Relaxed structures from a DFT study of interstitial Zn in Y2O3 (Ia-3)

They can include metastable forms and reference structures, such as a clean host or a free molecule. Learned potentials proposed many of the starting structures, and made any amorphous part.

A periodic cell (O96Y64Zn, charge -1, atomic moments summing to 0.6 μB), relaxed in r2SCAN:
161
Lattice="-10.6087 -10.6087 0 -10.6087 0 -10.6087 0 -10.6087 -10.6087" pbc="T T T"
Zn -20.113 -20.101 -20.102
O -12.206 -12.07 -20.103
O -14.878 -14.424 -19.846
O -17.293 -16.933 -19.706
Y -13.595 -15.896 -18.567
Y -12.906 -10.606 -18.562
Y -15.899 -13.254 -18.219
Y -10.527 -7.951 -18.176
O -17.281 -14.85 -17.387
O -14.528 -11.643 -17.397
O -16.934 -19.706 -17.293
O -14.85 -17.388 -17.281
O -11.643 -12.097 -17.267
O -9.179 -9.629 -17.217
O -14.413 -14.526 -16.954
O -12.073 -9.217 -16.97
O -19.707 -17.292 -16.931
Y -13.255 -18.22 -15.899
Y -15.906 -15.906 -15.906
Y -10.608 -15.911 -15.907
Y -18.567 -13.594 -15.895
Y -13.257 -12.916 -15.907
Y -15.908 -10.608 -15.911
Y -10.608 -10.607 -15.872
Y -7.944 -8.308 -15.871
O -14.424 -19.846 -14.877
O -12.101 -14.536 -14.869
O -14.406 -9.233 -14.88
O -17.388 -17.281 -14.849
O -9.115 -11.998 -14.84
O -11.643 -17.397 -14.528
O -16.954 -14.413 -14.526
O -14.869 -12.101 -14.536
O -9.56 -9.111 -14.482
O -11.647 -6.81 -14.538
O -14.526 -16.954 -14.412
O -19.846 -14.877 -14.423
O -9.234 -14.881 -14.406
O -11.992 -11.668 -14.397
O -6.672 -9.566 -14.404
Y -15.895 -18.567 -13.594
Y -10.61 -13.263 -13.595
Y -18.22 -15.899 -13.254
Y -12.916 -15.907 -13.256
Y -3.024 -10.679 -13.262
Y -13.595 -10.61 -13.262
Y -12.918 -5.335 -13.27
Y -8.302 -10.608 -13.246
Y -10.606 -18.563 -12.906
Y -15.907 -13.257 -12.916
Y -5.336 -13.27 -12.918
Y -10.601 -7.955 -12.9
O -12.07 -20.103 -12.205
O -9.218 -16.971 -12.072
O -14.536 -14.869 -12.1
O -20.103 -12.206 -12.07
O -17.268 -11.643 -12.098
O -6.701 -11.65 -12.097
O -11.976 -9.57 -12.099
O -9.214 -6.354 -12.097
O -11.668 -14.397 -11.992
O -9.57 -12.1 -11.976
O -14.84 -9.115 -11.998
O -4.279 -9.133 -11.978
O -6.339 -6.794 -11.981
O -11.633 -3.907 -12.015
O -14.397 -11.992 -11.668
O -12.098 -17.268 -11.643
O -17.397 -14.528 -11.642
O -6.811 -14.538 -11.646
O -3.907 -12.016 -11.633
O -9.106 -9.23 -11.63
O -12.097 -6.701 -11.65
Y -13.262 -3.024 -10.679
Y -15.911 -15.908 -10.608
Y -10.607 -15.872 -10.608
Y -13.263 -13.595 -10.609
Y -18.563 -12.906 -10.605
Y -7.955 -12.901 -10.6
Y -15.872 -10.608 -10.607
Y -10.604 -10.604 -10.604
Y -5.315 -10.61 -10.598
Y -13.247 -8.302 -10.608
Y -2.657 -8.288 -10.623
Y -7.946 -7.61 -10.601
Y -10.598 -5.315 -10.61
Y -7.955 -18.181 -10.525
O -9.111 -14.483 -9.559
O -12.1 -11.976 -9.57
O -17.217 -9.178 -9.63
O -6.801 -9.224 -9.551
O -14.405 -6.672 -9.567
O -3.808 -6.675 -9.568
O -9.11 -3.927 -9.557
O -1.059 -9.205 -9.317
O -9.631 -17.217 -9.177
O -14.881 -14.406 -9.233
O -16.971 -12.072 -9.218
O -6.354 -12.098 -9.213
O -11.631 -9.106 -9.229
O -9.551 -6.801 -9.224
O -9.318 -1.061 -9.204
O -11.998 -14.84 -9.115
O -9.23 -11.631 -9.106
O -14.483 -9.56 -9.111
O -3.926 -9.557 -9.11
O -6.677 -6.339 -9.108
O -11.979 -4.279 -9.134
Y -10.608 -13.246 -8.302
Y -5.3 -7.952 -8.3
Y -15.872 -7.944 -8.308
Y -10.623 -2.658 -8.288
Y -12.901 -10.601 -7.955
Y -18.182 -10.525 -7.956
Y -8.3 -5.3 -7.952
Y -2.992 -5.298 -7.958
Y -8.308 -15.871 -7.943
Y -7.609 -10.601 -7.945
Y -10.602 -7.946 -7.609
Y -5.324 -2.643 -7.611
O -14.539 -11.647 -6.81
O -9.224 -9.551 -6.801
O -11.981 -6.338 -6.794
O -1.379 -6.327 -6.796
O -6.688 -4.26 -6.794
O -9.567 -14.404 -6.671
O -11.651 -12.097 -6.7
O -6.339 -9.108 -6.677
O -4.26 -6.794 -6.688
O -9.568 -3.808 -6.675
O -12.098 -9.214 -6.354
O -3.828 -3.926 -6.362
O -6.794 -11.981 -6.338
O -9.109 -6.677 -6.339
O -6.798 -1.378 -6.329
Y -13.271 -12.917 -5.336
Y -10.61 -10.598 -5.315
Y -7.952 -8.3 -5.3
Y -2.644 -7.611 -5.322
Y -5.305 -5.304 -5.304
Y -0.004 -5.302 -5.304
Y -7.959 -2.991 -5.299
Y -5.306 -0.003 -5.303
O -9.134 -11.978 -4.279
O -6.795 -6.688 -4.26
O -1.524 -3.941 -4.281
O -12.016 -11.633 -3.906
O -9.557 -9.11 -3.927
O -6.363 -3.827 -3.926
O -4.282 -1.523 -3.941
O -6.675 -9.568 -3.808
O -3.927 -6.363 -3.827
Y -10.68 -13.262 -3.024
Y -5.299 -7.959 -2.991
Y -8.288 -10.623 -2.657
Y -7.612 -5.323 -2.643
O -3.942 -4.282 -1.523
O -6.329 -6.798 -1.378
O -9.205 -9.317 -1.06
Y -0.382 -0.384 -0.383
Y -5.303 -5.305 -0.003

A periodic cell (O48Y32Zn, charge +1, atomic moments summing to 0.8 μB), relaxed in r2SCAN:
81
Lattice="0 0 -10.6087 0 10.6087 0 10.6087 0 0" pbc="T T T"
Y 7.919 2.274 -10.571
Y 5.311 5.307 -10.58
Y 7.957 7.583 -10.599
Y 2.643 8.291 -10.588
Y 5.298 10.582 -10.604
Y 10.579 10.562 -10.593
Y 2.679 2.946 -10.532
O 3.803 1.341 -9.56
O 1.48 6.649 -9.591
O 6.798 3.912 -9.547
O 9.102 9.184 -9.538
O 1.031 3.787 -9.259
O 9.549 1.463 -9.225
O 6.37 6.783 -9.205
O 4.26 9.084 -9.226
O 6.677 1.011 -9.105
O 3.917 4.232 -9.093
O 9.246 6.287 -9.135
O 1.361 9.526 -9.105
Y 5.317 2.629 -8.31
Y 10.6 7.918 -8.294
Y 2.291 5.294 -7.962
Y 2.997 10.548 -7.971
Y 7.613 5.283 -7.941
Y 8.301 10.576 -7.948
Y 10.582 2.635 -7.624
Y 5.303 7.92 -7.606
O 1.369 1.014 -6.815
O 9.228 4.243 -6.782
O 3.907 6.315 -6.787
O 6.705 9.502 -6.815
O 4.293 1.434 -6.744
O 6.314 3.792 -6.674
O 1.029 6.762 -6.675
O 9.597 9.11 -6.661
O 1.494 3.895 -6.382
O 3.815 9.197 -6.357
O 9.111 1.365 -6.34
O 6.773 6.634 -6.31
Y 2.691 2.251 -5.466
Y 7.928 2.979 -5.312
Y 0.012 5.26 -5.28
Y 5.284 5.283 -5.3
Y 2.637 7.609 -5.321
Y 7.964 8.266 -5.308
Y 5.331 10.566 -5.334
Y 10.598 10.598 -5.307
O 6.804 1.355 -4.25
O 9.119 6.653 -4.263
O 1.481 9.241 -4.271
O 3.671 3.87 -4.158
O 3.937 0.953 -3.94
O 1.138 1.61 -3.879
O 9.51 3.778 -3.92
O 4.261 6.801 -3.929
O 6.362 9.076 -3.936
O 6.634 4.24 -3.807
O 1.377 6.364 -3.799
O 9.23 9.568 -3.812
Y 5.328 2.591 -2.969
Y 10.59 7.945 -2.999
Zn 2.561 2.672 -2.652
Y 8.266 5.298 -2.661
Y 7.585 10.564 -2.653
Y 3.022 5.459 -2.615
Y 2.336 10.526 -2.629
Y 10.399 2.584 -2.284
Y 5.331 7.955 -2.298
O 1.409 4.117 -1.641
O 9.155 0.979 -1.455
O 6.68 6.336 -1.483
O 3.932 9.542 -1.488
O 6.331 1.467 -1.365
O 4.285 3.905 -1.359
O 9.566 6.765 -1.385
O 1.046 9.081 -1.38
O 1.371 1.355 -1.015
O 9.079 3.905 -1.033
O 3.836 6.721 -1.004
O 6.795 9.203 -1.033
Y 10.597 5.277 -0.012

A periodic cell (O48Y32Zn, charge +2), relaxed in HSE06:
81
Lattice="0 0 -10.6087 0 10.6087 0 10.6087 0 0" pbc="T T T"
O 3.824 1.373 -9.582
O 6.783 3.904 -9.582
O 1.471 6.685 -9.575
O 9.088 9.197 -9.555
O 6.679 1.071 -9.155
O 1.001 3.824 -9.236
O 6.314 6.774 -9.234
O 4.263 9.119 -9.238
O 9.743 1.291 -9.123
O 3.893 4.25 -9.133
O 9.19 6.285 -9.149
O 1.355 9.574 -9.095
Y 5.282 2.68 -8.325
Y 10.559 7.784 -8.348
Y 2.304 5.296 -7.963
Y 7.558 5.299 -7.963
Zn 0.214 10.601 -7.965
Y 3.149 10.601 -7.964
Y 8.122 10.602 -7.964
Y 10.564 2.81 -7.583
Y 5.285 7.915 -7.606
O 1.354 1.02 -6.833
O 9.19 4.305 -6.782
O 3.895 6.345 -6.798
O 9.741 9.305 -6.805
O 6.678 9.526 -6.772
O 4.262 1.476 -6.692
O 6.313 3.82 -6.698
O 1 6.772 -6.694
O 9.082 1.398 -6.376
O 1.47 3.909 -6.353
O 6.781 6.691 -6.346
O 3.824 9.219 -6.349
Y 2.672 2.32 -5.298
Y 7.909 3.012 -5.305
Y 5.28 5.31 -5.3
Y 10.592 5.304 -5.277
Y 2.621 7.617 -5.313
Y 7.923 8.288 -5.286
Y 5.285 10.595 -5.276
Y 10.538 0.073 -5.123
O 6.778 1.368 -4.266
O 3.795 3.917 -4.272
O 9.101 6.69 -4.274
O 1.451 9.255 -4.262
O 1.061 1.529 -3.923
O 9.54 3.802 -3.93
O 4.227 6.798 -3.934
O 6.352 9.088 -3.938
O 3.921 1.042 -3.819
O 6.658 4.262 -3.819
O 1.363 6.347 -3.821
O 9.194 9.552 -3.809
Y 5.29 2.666 -3.003
Y 10.602 7.92 -3.01
Y 2.983 5.298 -2.661
Y 8.275 5.297 -2.662
Y 2.328 10.602 -2.661
Y 7.559 10.602 -2.659
Y 10.601 2.676 -2.311
Y 5.29 7.929 -2.318
O 9.195 1.043 -1.513
O 1.364 4.247 -1.501
O 6.66 6.334 -1.5
O 3.921 9.553 -1.501
O 6.351 1.508 -1.383
O 4.226 3.797 -1.388
O 9.538 6.792 -1.392
O 1.062 9.066 -1.397
O 1.451 1.338 -1.061
O 6.779 9.226 -1.056
O 9.1 3.905 -1.047
O 3.796 6.677 -1.049
Y 10.535 10.52 -0.197
Y 7.922 2.304 -0.036
Y 2.622 2.976 -0.008
Y 5.28 5.282 -0.021
Y 10.593 5.291 -0.046
Y 7.912 7.588 -0.014
Y 2.672 8.274 -0.023
Y 5.288 10.607 -0.044

A periodic cell (O48Y32Zn, charge +1, net moment 1 μB), relaxed in HSE06:
81
Lattice="0 0 -10.6087 0 10.6087 0 10.6087 0 0" pbc="T T T"
Y 5.35 0.005 -10.602
Y 2.709 3.081 -10.573
Y 7.903 7.544 -10.606
O 3.931 1.407 -9.603
O 6.815 3.931 -9.572
O 9.032 9.156 -9.551
Zn 1.113 1.119 -9.495
O 1.494 6.765 -9.544
O 9.705 1.372 -9.328
O 1.012 3.929 -9.207
O 6.327 6.78 -9.219
O 4.246 9.143 -9.207
O 1.285 9.704 -9.243
O 6.766 1.069 -9.12
O 3.928 4.281 -9.115
O 9.235 6.355 -9.11
Y 5.346 2.668 -8.31
Y 10.595 7.966 -8.294
Y 3.082 0.042 -7.907
Y 2.305 5.345 -7.947
Y 7.617 5.312 -7.946
Y 8.336 10.608 -7.942
Y 5.314 7.96 -7.602
Y 0.041 2.71 -7.53
O 9.233 4.278 -6.779
O 3.931 6.364 -6.785
O 6.702 9.579 -6.801
O 1.406 1.012 -6.685
O 4.281 1.499 -6.687
O 6.364 3.83 -6.684
O 1.043 6.815 -6.683
O 9.581 9.135 -6.668
O 9.142 1.409 -6.368
O 1.499 3.928 -6.332
O 6.799 6.697 -6.349
O 3.834 9.234 -6.338
Y 0.005 0.013 -5.265
Y 5.312 0.004 -5.307
Y 2.668 2.305 -5.27
Y 7.959 3.013 -5.3
Y 0.004 5.309 -5.302
Y 5.311 5.311 -5.303
Y 2.669 7.617 -5.303
Y 7.955 8.305 -5.311
O 6.78 1.395 -4.287
O 3.829 3.931 -4.251
O 9.114 6.672 -4.278
O 1.504 9.234 -4.26
O 9.579 3.813 -3.913
O 4.266 6.799 -3.918
O 6.336 9.114 -3.943
O 3.931 1.043 -3.8
O 1.07 1.494 -3.85
O 6.696 4.266 -3.815
O 1.396 6.327 -3.834
O 9.226 9.555 -3.774
Y 0.008 7.902 -3.071
Y 5.312 2.668 -2.997
Y 7.544 0.008 -2.712
Y 3.012 5.313 -2.655
Y 8.305 5.303 -2.659
Y 2.321 10.595 -2.648
Y -0.001 2.672 -2.279
Y 5.304 7.955 -2.31
O 9.156 1.063 -1.583
O 1.408 4.246 -1.472
O 6.671 6.336 -1.5
O 1.064 9.031 -1.459
O 3.947 9.581 -1.48
O 6.355 1.504 -1.38
O 4.277 3.834 -1.381
O 9.555 6.841 -1.388
O 6.841 9.226 -1.06
O 9.135 3.946 -1.034
O 3.813 6.701 -1.035
O 1.372 1.285 -0.91
Y 10.246 10.243 -0.371
Y 7.967 2.321 -0.019
Y 0.013 5.349 -0.001
Y 5.308 5.311 -0.002
Y 2.673 8.335 -0.007

A periodic cell (O48Y32Zn), relaxed in HSE06:
81
Lattice="0 0 -10.6087 0 10.6087 0 10.6087 0 0" pbc="T T T"
Y 5.36 0.004 -10.604
Y 2.662 8.34 -10.606
Y 2.674 3.058 -10.515
O 4.029 1.433 -9.64
O 6.818 3.937 -9.573
O 1.499 6.763 -9.551
O 9.024 9.157 -9.56
Zn 1.146 1.169 -9.446
O 9.623 1.369 -9.346
O 0.974 4.026 -9.18
O 6.319 6.786 -9.222
O 4.245 9.156 -9.21
O 1.268 9.618 -9.244
O 6.767 1.063 -9.117
O 3.924 4.289 -9.102
O 9.222 6.365 -9.121
Y 5.357 2.668 -8.318
Y 10.599 7.972 -8.299
Y 8.341 0.008 -7.954
Y 3.059 0.101 -7.945
Y 7.623 5.314 -7.947
Y 2.297 5.355 -7.947
Y 5.299 7.973 -7.603
Y 0.097 2.679 -7.545
O 9.237 4.285 -6.785
O 3.933 6.372 -6.778
O 6.697 9.58 -6.804
O 4.289 1.512 -6.692
O 6.372 3.837 -6.681
O 1.042 6.817 -6.677
O 9.573 9.131 -6.667
O 1.431 0.977 -6.588
O 9.154 1.406 -6.37
O 6.795 6.7 -6.351
O 1.512 3.925 -6.323
O 3.828 9.238 -6.333
Y 0.005 0.011 -5.255
Y 5.303 0.004 -5.319
Y 2.669 2.296 -5.259
Y 7.972 3.012 -5.314
Y 0.004 5.299 -5.308
Y 5.309 5.31 -5.305
Y 2.668 7.623 -5.301
Y 7.952 8.305 -5.316
O 6.787 1.392 -4.296
O 9.111 6.666 -4.286
O 3.837 3.933 -4.242
O 1.494 9.222 -4.25
O 1.064 1.498 -3.85
O 9.579 3.811 -3.918
O 4.263 6.795 -3.915
O 6.327 9.111 -3.95
O 3.938 1.041 -3.798
O 6.699 4.263 -3.819
O 1.393 6.319 -3.827
O 9.215 9.54 -3.775
Y 0.003 7.901 -3.068
Y 5.314 2.667 -2.992
Y 7.547 0.002 -2.714
Y 8.305 5.298 -2.661
Y 3.011 5.299 -2.641
Y 2.316 10.598 -2.642
Y 0.009 2.66 -2.275
Y 5.298 7.952 -2.31
O 9.158 1.054 -1.59
O 1.406 4.243 -1.459
O 6.666 6.327 -1.503
O 1.057 9.023 -1.458
O 3.948 9.572 -1.484
O 6.366 1.494 -1.393
O 4.283 3.827 -1.377
O 9.54 6.839 -1.4
O 6.839 9.214 -1.076
O 1.369 1.268 -0.996
O 9.131 3.946 -1.042
O 3.811 6.696 -1.035
Y 10.28 10.275 -0.339
Y 7.973 2.315 -0.017
Y 5.298 5.303 -0.002
Y 0.012 5.358 -0.001
Y 7.901 7.546 -0.004

A periodic cell (O48Y32Zn, charge -1, net moment 1 μB), relaxed in HSE06:
81
Lattice="0 0 -10.6087 0 10.6087 0 10.6087 0 0" pbc="T T T"
Y 2.641 2.986 -10.607
Y 5.257 5.324 -10.603
Y 2.634 8.373 -10.596
O 3.941 1.452 -9.618
O 6.771 3.94 -9.586
O 9.094 9.17 -9.609
O 1.421 6.777 -9.52
O 1.733 10.055 -9.481
O 9.51 1.602 -9.298
O 1.035 3.849 -9.238
O 9.159 6.254 -9.151
O 6.332 6.777 -9.217
O 4.367 9.107 -9.233
O 6.713 1.037 -9.123
O 3.903 4.281 -9.115
Y 5.345 2.677 -8.332
Y 10.422 7.801 -8.148
Y 3.302 0.036 -7.961
Y 2.269 5.313 -7.95
Y 7.565 5.285 -7.947
Y 8.344 10.551 -7.938
Zn 0.706 10.287 -7.803
Y 10.58 2.667 -7.639
Y 5.317 7.947 -7.58
O 1.604 1.28 -6.997
O 9.198 4.262 -6.784
O 3.873 6.364 -6.802
O 6.651 9.57 -6.769
O 4.384 1.531 -6.656
O 6.331 3.827 -6.682
O 0.97 6.684 -6.658
O 9.271 8.811 -6.587
O 9.097 1.366 -6.309
O 1.466 3.943 -6.324
O 6.728 6.64 -6.33
O 3.919 9.233 -6.292
Y 2.564 7.691 -5.392
Y 5.34 0.012 -5.271
Y 2.65 2.31 -5.33
Y 7.93 2.996 -5.304
Y 5.233 5.3 -5.304
Y 10.588 5.266 -5.267
Y 10.515 10.502 -5.259
Y 7.832 8.199 -5.202
O 3.776 3.931 -4.251
O 6.798 1.397 -4.224
O 9.075 6.628 -4.205
O 1.446 9.218 -4.201
O 1.008 1.464 -3.997
O 9.514 3.789 -3.918
O 4.222 6.82 -3.941
O 6.291 9.152 -3.863
O 3.901 1.063 -3.808
O 6.636 4.263 -3.815
O 1.354 6.355 -3.818
O 9.185 9.511 -3.773
Y 5.272 2.66 -2.992
Y 10.584 7.923 -2.974
Y 2.282 0.006 -2.661
Y 2.973 5.333 -2.664
Y 7.595 0.004 -2.64
Y 8.258 5.279 -2.637
Y 10.601 2.656 -2.334
Y 5.253 7.961 -2.301
O 9.213 1.073 -1.536
O 1.368 4.281 -1.501
O 6.636 6.343 -1.499
O 3.909 9.58 -1.494
O 6.337 1.496 -1.395
O 4.235 3.829 -1.378
O 9.528 6.774 -1.373
O 1.002 9.107 -1.389
O 1.469 1.426 -1.122
O 9.12 3.93 -1.057
O 6.788 9.218 -1.053
O 3.772 6.701 -1.039
Y 5.344 0.009 -0.023
Y 10.568 0.022 -0.037
Y 7.943 2.331 -0.016
Y 10.602 5.315 -0.015
Y 7.926 7.583 -0.01

A periodic cell (O48Y32Zn, charge -2), relaxed in HSE06:
81
Lattice="0 0 -10.6087 0 10.6087 0 10.6087 0 0" pbc="T T T"
Y 10.56 0.003 -10.574
Y 7.966 2.299 -10.565
Y 5.352 5.269 -10.557
Y 7.961 7.593 -10.569
Y 2.587 8.19 -10.532
O 6.828 3.886 -9.482
O 1.474 6.637 -9.523
O 9.067 9.206 -9.518
O 3.766 1.386 -9.34
O 4.228 9.129 -9.288
O 9.503 1.452 -9.167
O 1.019 3.776 -9.223
O 6.4 6.78 -9.18
O 6.635 1.028 -9.115
O 3.948 4.21 -9.103
O 9.228 6.318 -9.095
O 1.337 9.503 -9.075
Y 10.572 7.926 -8.27
Y 5.289 2.611 -8.233
Y 2.294 5.21 -7.982
Y 7.61 5.266 -7.913
Y 2.976 10.559 -7.918
Y 8.251 10.582 -7.921
Y 10.592 2.601 -7.609
Y 5.297 7.919 -7.621
O 1.35 0.996 -6.768
O 9.185 4.165 -6.805
O 3.919 6.278 -6.816
O 6.658 9.511 -6.78
O 1.015 6.737 -6.729
O 9.546 9.088 -6.662
O 4.272 1.429 -6.645
O 6.34 3.764 -6.636
O 1.457 3.876 -6.391
O 3.803 9.136 -6.376
O 9.08 1.318 -6.302
O 6.784 6.643 -6.32
Y 2.63 7.495 -5.352
Y 2.646 2.293 -5.324
Y 5.282 5.206 -5.251
Y 10.561 5.242 -5.346
Y 7.96 8.264 -5.285
Y 7.892 2.923 -5.247
Y 5.238 10.521 -5.247
Y 10.607 10.562 -5.243
O 1.466 9.142 -4.316
O 6.725 1.307 -4.218
O 3.77 3.879 -4.234
O 9.107 6.643 -4.248
O 3.836 1.001 -3.983
O 1.363 6.122 -4.013
O 1.004 1.529 -3.896
O 9.508 3.773 -3.928
O 4.341 6.719 -3.932
O 6.399 9.048 -3.906
O 6.668 4.222 -3.774
O 9.234 9.527 -3.782
Y 0.049 7.863 -2.967
Y 5.131 2.509 -2.845
Y 8.298 5.254 -2.655
Y 2.952 5.397 -2.57
Zn 2.735 8.29 -2.558
Y 7.613 10.59 -2.624
Y 2.325 0.346 -2.498
Y 10.544 2.673 -2.263
Y 5.464 7.823 -2.31
O 9.205 1.022 -1.469
O 1.384 4.249 -1.49
O 3.857 1.312 -1.37
O 6.511 1.517 -1.358
O 4.305 3.985 -1.38
O 6.78 6.287 -1.433
O 9.569 6.792 -1.352
O 1.006 9.335 -1.383
O 9.111 3.925 -1.019
O 6.708 9.217 -1.037
O 1.238 1.504 -0.895
O 4.055 6.742 -0.829
Y 5.189 0.167 -0.056
Y 2.773 2.874 -0.092
Y 0.038 5.276 -0.003

A periodic cell (O48Y32Zn, charge +2), relaxed in DD-RSH-CAM:
81
Lattice="0 0 -10.6087 0 10.6087 0 10.6087 0 0" pbc="T T T"
O 3.838 1.378 -9.577
O 6.772 3.902 -9.584
O 1.462 6.687 -9.574
O 9.096 9.193 -9.554
O 6.688 1.068 -9.16
O 1.003 3.833 -9.228
O 9.19 6.294 -9.152
O 6.323 6.771 -9.23
O 4.262 9.128 -9.233
O 9.752 1.277 -9.111
O 3.893 4.245 -9.139
O 1.352 9.583 -9.092
Y 10.565 7.789 -8.354
Y 5.287 2.682 -8.325
Y 2.305 5.298 -7.965
Y 7.556 5.296 -7.966
Zn 0.212 10.601 -7.965
Y 3.149 10.601 -7.965
Y 8.134 10.603 -7.963
Y 10.563 2.805 -7.577
Y 5.285 7.912 -7.604
O 1.351 1.012 -6.837
O 9.19 4.301 -6.777
O 3.892 6.348 -6.791
O 9.751 9.316 -6.819
O 6.687 9.526 -6.771
O 4.26 1.467 -6.696
O 6.322 3.825 -6.699
O 1.003 6.761 -6.701
O 9.094 1.4 -6.376
O 1.462 3.907 -6.357
O 3.838 9.217 -6.352
O 6.774 6.693 -6.347
Y 2.666 2.313 -5.303
Y 7.916 3.008 -5.304
Y 5.276 5.305 -5.303
Y 10.59 5.307 -5.276
Y 2.622 7.616 -5.316
Y 7.915 8.292 -5.279
Y 5.29 10.597 -5.276
Y 10.541 0.065 -5.131
O 6.769 1.372 -4.26
O 3.797 3.91 -4.27
O 9.105 6.696 -4.271
O 1.445 9.251 -4.253
O 1.059 1.515 -3.924
O 9.536 3.815 -3.925
O 4.223 6.787 -3.931
O 6.351 9.095 -3.932
O 3.914 1.043 -3.83
O 6.66 4.256 -3.827
O 1.365 6.354 -3.829
O 9.193 9.551 -3.82
Y 5.284 2.664 -3.006
Y 10.601 7.92 -3.01
Y 2.981 5.297 -2.66
Y 8.275 5.298 -2.66
Y 2.325 10.603 -2.66
Y 7.559 10.602 -2.661
Y 10.6 2.674 -2.312
Y 5.284 7.93 -2.314
O 9.192 1.043 -1.501
O 1.364 4.241 -1.492
O 6.659 6.339 -1.494
O 3.914 9.551 -1.491
O 6.352 1.499 -1.388
O 4.224 3.808 -1.389
O 9.538 6.78 -1.396
O 1.06 9.078 -1.397
O 1.445 1.345 -1.068
O 9.105 3.899 -1.051
O 3.796 6.684 -1.051
O 6.769 9.223 -1.061
Y 10.54 10.528 -0.19
Y 7.915 2.304 -0.04
Y 2.621 2.979 -0.005
Y 5.276 5.292 -0.017
Y 10.589 5.286 -0.044
Y 7.916 7.586 -0.018
Y 2.667 8.282 -0.017
Y 5.288 10.606 -0.045

A periodic cell (O48Y32Zn, charge +1, net moment 1 μB), relaxed in DD-RSH-CAM:
81
Lattice="0 0 -10.6087 0 10.6087 0 10.6087 0 0" pbc="T T T"
Y 5.345 0.006 -10.606
Y 2.713 3.089 -10.57
O 3.941 1.41 -9.601
O 6.809 3.927 -9.569
O 9.043 9.154 -9.56
Zn 1.111 1.117 -9.497
O 1.486 6.768 -9.544
O 9.71 1.364 -9.325
O 1.289 9.71 -9.251
O 1.014 3.938 -9.204
O 6.334 6.775 -9.217
O 4.241 9.15 -9.203
O 6.769 1.069 -9.129
O 3.928 4.283 -9.124
O 9.23 6.357 -9.119
Y 5.347 2.668 -8.313
Y 10.594 7.964 -8.3
Y 3.09 0.045 -7.903
Y 2.302 5.346 -7.946
Y 7.615 5.312 -7.945
Y 8.34 10.607 -7.946
Y 5.315 7.96 -7.6
Y 0.043 2.715 -7.522
O 9.231 4.276 -6.769
O 3.928 6.368 -6.779
O 6.706 9.578 -6.795
O 1.409 1.015 -6.676
O 4.283 1.491 -6.687
O 6.368 3.836 -6.687
O 1.046 6.809 -6.688
O 9.577 9.14 -6.678
O 9.15 1.412 -6.373
O 6.792 6.7 -6.352
O 1.49 3.928 -6.33
O 3.844 9.232 -6.34
Y 0.006 0.009 -5.27
Y 5.315 0.003 -5.303
Y 2.669 2.302 -5.268
Y 7.959 3.014 -5.299
Y 0.003 5.312 -5.298
Y 5.31 5.31 -5.304
Y 2.669 7.615 -5.303
Y 7.956 8.307 -5.314
O 6.774 1.398 -4.281
O 9.12 6.675 -4.274
O 1.496 9.23 -4.258
O 3.836 3.927 -4.246
O 9.577 3.819 -3.908
O 4.263 6.791 -3.915
O 6.34 9.12 -3.939
O 3.927 1.045 -3.806
O 1.07 1.486 -3.846
O 6.699 4.263 -3.822
O 1.398 6.334 -3.84
O 9.223 9.551 -3.785
Y 0.006 7.903 -3.072
Y 5.312 2.669 -2.999
Y 7.543 0.006 -2.712
Y 3.014 5.315 -2.655
Y 8.307 5.301 -2.658
Y 2.315 10.594 -2.65
Y 10.607 2.668 -2.275
Y 5.301 7.956 -2.307
O 9.154 1.054 -1.571
O 1.412 4.24 -1.464
O 6.675 6.34 -1.494
O 1.055 9.042 -1.461
O 3.937 9.577 -1.474
O 6.357 1.496 -1.385
O 4.275 3.844 -1.383
O 9.552 6.829 -1.392
O 6.829 9.222 -1.064
O 9.14 3.937 -1.037
O 3.819 6.706 -1.037
O 1.363 1.288 -0.904
Y 10.251 10.249 -0.365
Y 7.965 2.314 -0.021
Y 0.009 5.344 0
Y 5.312 5.315 -0.003
Y 7.903 7.543 0.001
Y 2.668 8.339 -0.007

A periodic cell (O48Y32Zn), relaxed in DD-RSH-CAM:
81
Lattice="0 0 -10.6087 0 10.6087 0 10.6087 0 0" pbc="T T T"
Y 5.355 0.006 -10.607
Y 0.009 5.353 -10.608
Y 2.657 8.343 -10.606
Y 2.681 3.066 -10.51
O 4.041 1.436 -9.638
O 6.813 3.933 -9.57
O 1.49 6.767 -9.551
O 9.034 9.154 -9.569
Zn 1.139 1.161 -9.453
O 9.624 1.358 -9.348
O 1.267 9.62 -9.254
O 0.976 4.038 -9.177
O 6.326 6.781 -9.219
O 4.239 9.163 -9.206
O 6.77 1.063 -9.125
O 3.925 4.291 -9.111
O 9.217 6.367 -9.129
Y 5.359 2.668 -8.32
Y 10.597 7.971 -8.306
Y 8.344 0.007 -7.958
Y 3.067 0.105 -7.939
Y 7.621 5.314 -7.947
Y 2.295 5.357 -7.947
Y 5.3 7.973 -7.601
Y 0.102 2.686 -7.537
O 9.234 4.285 -6.773
O 3.931 6.376 -6.771
O 6.701 9.578 -6.797
O 4.292 1.503 -6.691
O 6.376 3.845 -6.684
O 1.045 6.812 -6.681
O 9.568 9.136 -6.677
O 1.434 0.979 -6.576
O 9.162 1.41 -6.376
O 6.788 6.703 -6.354
O 1.503 3.926 -6.32
O 3.839 9.235 -6.332
Y 0.007 0.008 -5.26
Y 5.307 0.003 -5.314
Y 2.669 2.294 -5.258
Y 7.972 3.014 -5.313
Y 0.003 5.304 -5.305
Y 5.31 5.31 -5.304
Y 2.668 7.621 -5.301
Y 7.952 8.308 -5.318
O 6.781 1.395 -4.289
O 9.117 6.671 -4.282
O 3.844 3.93 -4.238
O 1.486 9.217 -4.247
O 9.577 3.818 -3.914
O 4.26 6.788 -3.912
O 6.332 9.117 -3.945
O 3.933 1.044 -3.803
O 1.064 1.489 -3.847
O 6.703 4.26 -3.826
O 1.395 6.326 -3.832
O 9.212 9.537 -3.786
Y 0.001 7.901 -3.069
Y 5.314 2.667 -2.994
Y 7.546 0 -2.714
Y 8.308 5.296 -2.661
Y 3.014 5.3 -2.641
Y 2.309 10.597 -2.643
Y 0.009 2.656 -2.272
Y 5.296 7.952 -2.307
O 9.155 1.045 -1.581
O 1.41 4.237 -1.451
O 6.671 6.332 -1.497
O 1.048 9.032 -1.46
O 3.938 9.568 -1.479
O 6.368 1.485 -1.398
O 4.284 3.839 -1.38
O 9.538 6.828 -1.403
O 6.828 9.21 -1.078
O 1.359 1.267 -0.994
O 9.136 3.937 -1.046
O 3.818 6.7 -1.037
Y 10.28 10.275 -0.338
Y 7.972 2.308 -0.019
Y 5.302 5.307 -0.003
Y 7.902 7.545 -0.005
